Crystal record: InB3SbAs3 (P1)

This crystal was derived from InAl3Sb4 (Cm; itself made from AlSb by substitution) by replacing 75% of the Sb by As in an ordered pattern, then replacing Al by B.

How was it computed?
We optimised the atoms and lattice with plane-wave r2SCAN in our DFT code. We then ran the hybrid HSE06 (VASP) on the result. For comparison we relaxed it with PBEsol (our DFT code).

Computing times, on virtual CPUs of a shared AMD EPYC server
Method | k-points | One run
r2SCAN (our DFT code) | 4×4×4 | 3.8 min on 1 CPU
PBEsol (our DFT code) | 4×4×4 | 2.6 min on 1 CPU
MS1 (VASP) | 4×4×4 | not given
HSE06 (VASP) | 2×2×2 | not given
LC-ωPBE (our DFT code) | 3×3×3 | 3.3 min on 2 CPUs
One run is the wall time to compute the 16-atom cell from scratch, at fixed geometry with those k-points, plus any analysis of its bands, orbitals and charges, which differs between methods. Semilocal runs correct the energies, forces and stresses of LC-ωPBE (our DFT code) for a coarse k-mesh, and a single run's time leaves them out.

Spin-orbit coupling is left out of the properties listed below, though the crystal holds Sb.

Where are the atoms?
The crystal is triclinic, P1 (No. 1), with a = 6.421 Å, b = 7.327 Å, c = 7.468 Å, α = 60.7°, β = 74.1°, γ = 73.4°. Its sites are B (0.009, 0.990, 0.994), (0.999, 0.513, 0.994), (0.001, 0.992, 0.509), (0.977, 0.505, 0.504), (0.503, 0.733, 0.760), (0.524, 0.253, 0.757); In (0.482, 0.263, 0.237), (0.490, 0.751, 0.254); As (0.143, 0.802, 0.817), (0.063, 0.328, 0.319), (0.071, 0.818, 0.319), (0.668, 0.074, 0.017), (0.659, 0.582, 0.014), (0.633, 0.544, 0.598); Sb (0.144, 0.310, 0.814), (0.633, 0.043, 0.594).

What does the calculation predict?
Method | Band gap (eV) | Formation energy (eV/atom) | Volume per atom (Å³) | Bulk modulus (GPa)
r2SCAN | 0.00 | 0.188 | 18.11 | 95
HSE06 | 0.38 | n/a | n/a | n/a
PBEsol | 0.00 | 0.263 | 17.80 | 94

It has no band gap in r2SCAN.

What is known of its stability?
At 0 K, PBEsol finds no imaginary vibration at the zone centre. In r2SCAN it is unstable against its elements.